Relaxed structures: HfZrVN3

Biaxial strain was applied to HfZrVN3 in the (0001) plane. Positive strain is tensile. The atoms and the rest of the lattice relaxed, so that the only stress is the imposed one.

HfZrVN3 (P3m1), relaxed in r2SCAN (VASP) (doubtful):
{"group": "P3m1", "cell": {"a": 3.155, "c": 7.512}, "sites": [["Hf", "1b", "1/3", "2/3", 0.4852], ["N", "1a", 0, 0, 0.6595], ["N", "1b", "1/3", "2/3", 0.0191], ["N", "1c", "2/3", "1/3", 0.3247], ["V", "1a", 0, 0, 0.1631], ["Zr", "1c", "2/3", "1/3", 0.8484]]}

HfZrVN3 (P3m1), -0.8% biaxial strain in the (0001) plane, relaxed in r2SCAN (VASP) (doubtful):
{"group": "P3m1", "cell": {"a": 3.13, "c": 7.568}, "sites": [["Hf", "1b", "1/3", "2/3", 0.486], ["N", "1a", 0, 0, 0.6593], ["N", "1b", "1/3", "2/3", 0.0198], ["N", "1c", "2/3", "1/3", 0.3239], ["V", "1a", 0, 0, 0.1637], ["Zr", "1c", "2/3", "1/3", 0.8473]]}

HfZrVN3 (P3m1), -0.8% biaxial strain in the (0001) plane, relaxed in PBEsol (VASP) (doubtful):
{"group": "P3m1", "cell": {"a": 3.1, "c": 7.539}, "sites": [["Hf", "1b", "1/3", "2/3", 0.4867], ["N", "1a", 0, 0, 0.6603], ["N", "1b", "1/3", "2/3", 0.0217], ["N", "1c", "2/3", "1/3", 0.3201], ["V", "1a", 0, 0, 0.165], ["Zr", "1c", "2/3", "1/3", 0.8461]]}

HfZrVN3 (P3m1), -1.6% biaxial strain in the (0001) plane, relaxed in r2SCAN (VASP) (doubtful):
{"group": "P3m1", "cell": {"a": 3.105, "c": 7.623}, "sites": [["Hf", "1b", "1/3", "2/3", 0.4866], ["N", "1a", 0, 0, 0.6591], ["N", "1b", "1/3", "2/3", 0.0206], ["N", "1c", "2/3", "1/3", 0.3231], ["V", "1a", 0, 0, 0.1642], ["Zr", "1c", "2/3", "1/3", 0.8463]]}

HfZrVN3 (P3m1), -1.6% biaxial strain in the (0001) plane, relaxed in PBEsol (VASP) (doubtful):
{"group": "P3m1", "cell": {"a": 3.075, "c": 7.594}, "sites": [["Hf", "1b", "1/3", "2/3", 0.4871], ["N", "1a", 0, 0, 0.6602], ["N", "1b", "1/3", "2/3", 0.0223], ["N", "1c", "2/3", "1/3", 0.3195], ["V", "1a", 0, 0, 0.1654], ["Zr", "1c", "2/3", "1/3", 0.8455]]}

HfZrVN3 (P3m1), -2.4% biaxial strain in the (0001) plane, relaxed in r2SCAN (VASP) (doubtful):
{"group": "P3m1", "cell": {"a": 3.079, "c": 7.676}, "sites": [["Hf", "1b", "1/3", "2/3", 0.4871], ["N", "1a", 0, 0, 0.6589], ["N", "1b", "1/3", "2/3", 0.0213], ["N", "1c", "2/3", "1/3", 0.3224], ["V", "1a", 0, 0, 0.1648], ["Zr", "1c", "2/3", "1/3", 0.8456]]}

HfZrVN3 (P3m1), -2.4% biaxial strain in the (0001) plane, relaxed in PBEsol (VASP) (doubtful):
{"group": "P3m1", "cell": {"a": 3.05, "c": 7.651}, "sites": [["Hf", "1b", "1/3", "2/3", 0.4875], ["N", "1a", 0, 0, 0.66], ["N", "1b", "1/3", "2/3", 0.0228], ["N", "1c", "2/3", "1/3", 0.3189], ["V", "1a", 0, 0, 0.1659], ["Zr", "1c", "2/3", "1/3", 0.8449]]}

HfZrVN3 (P3m1), -2.4% biaxial strain in the (0001) plane, other dimensions held, relaxed in r2SCAN (VASP) (doubtful):
{"group": "P3m1", "cell": {"a": 3.079, "c": 7.513}, "sites": [["Hf", "1b", "1/3", "2/3", 0.4865], ["N", "1a", 0, 0, 0.6595], ["N", "1b", "1/3", "2/3", 0.0212], ["N", "1c", "2/3", "1/3", 0.3215], ["V", "1a", 0, 0, 0.1649], ["Zr", "1c", "2/3", "1/3", 0.8463]]}

HfZrVN3 (P3m1), -2.4% biaxial strain in the (0001) plane, other dimensions held, relaxed in PBEsol (VASP) (doubtful):
{"group": "P3m1", "cell": {"a": 3.05, "c": 7.484}, "sites": [["Hf", "1b", "1/3", "2/3", 0.487], ["N", "1a", 0, 0, 0.6606], ["N", "1b", "1/3", "2/3", 0.0228], ["N", "1c", "2/3", "1/3", 0.3183], ["V", "1a", 0, 0, 0.1658], ["Zr", "1c", "2/3", "1/3", 0.8456]]}
